Crystal record: SrPAs (Cmcm)

SrPAs was modelled from SrBiAs (Cmcm) by replacing Bi by P.

We optimised the atoms and lattice with plane-wave PBEsol in our DFT code, keeping the symmetry. For comparison we relaxed it with the machine-learned potential PET-OMat-S.

Computing times, on virtual CPUs of a shared AMD EPYC server
Method | k-points | One run
PBEsol (our DFT code) | 9×9×9 | 42 s on 1 CPU
r2SCAN (GPAW) | 9×9×9 | not given
MS-B86bl (VASP) | 9×9×9 | not given
HSE06 (our DFT code) | 7×7×7 | 78 s on 6 CPUs
PET-OMat-S | n/a | under 1 s on 1 CPU
One run is the wall time to compute the 6-atom cell from scratch, at fixed geometry with those k-points, plus any analysis of its bands, orbitals and charges, which differs between methods.

A machine-learned potential finds that this structure, once disturbed, distorts and gains at least 185 meV per atom. The formation energy's elemental references include orthorhombic P. The density of states is a broadened average over interpolated bands, and can be 20% or more from the value at the Fermi level itself.

Formation energy (eV/atom): PBEsol gives −0.602, PET-OMat-S gives −0.560
Volume per atom (Å³): PBEsol gives 23.16, PET-OMat-S gives 24.65
Density of states at E_F (states/eV per atom): PBEsol gives 0.29
Highest phonon at Γ (cm⁻¹): PBEsol gives 237, PET-OMat-S gives 236

It has no band gap in PBEsol, and the states at the Fermi level are mainly P p and As p. It has none in HSE06 either. With 12×12×12 k-points in place of 9×9×9, PBEsol gives a density of states at E_F of 0.34 states/eV per atom.

At 0 K, PBEsol finds it unstable, with imaginary vibration at the zone centre (down to 344i cm⁻¹).

data_SrPAs
_symmetry_space_group_name_H-M 'Cmcm'
_symmetry_Int_Tables_number 63
_cell_length_a 4.03
_cell_length_b 17.834
_cell_length_c 3.867
_cell_angle_alpha 90
_cell_angle_beta 90
_cell_angle_gamma 90
loop_
_atom_site_label
_atom_site_fract_x
_atom_site_fract_y
_atom_site_fract_z
As1 0 0.5416 0.25
Sr1 0 0.1195 0.75
P1 0 0.2529 0.25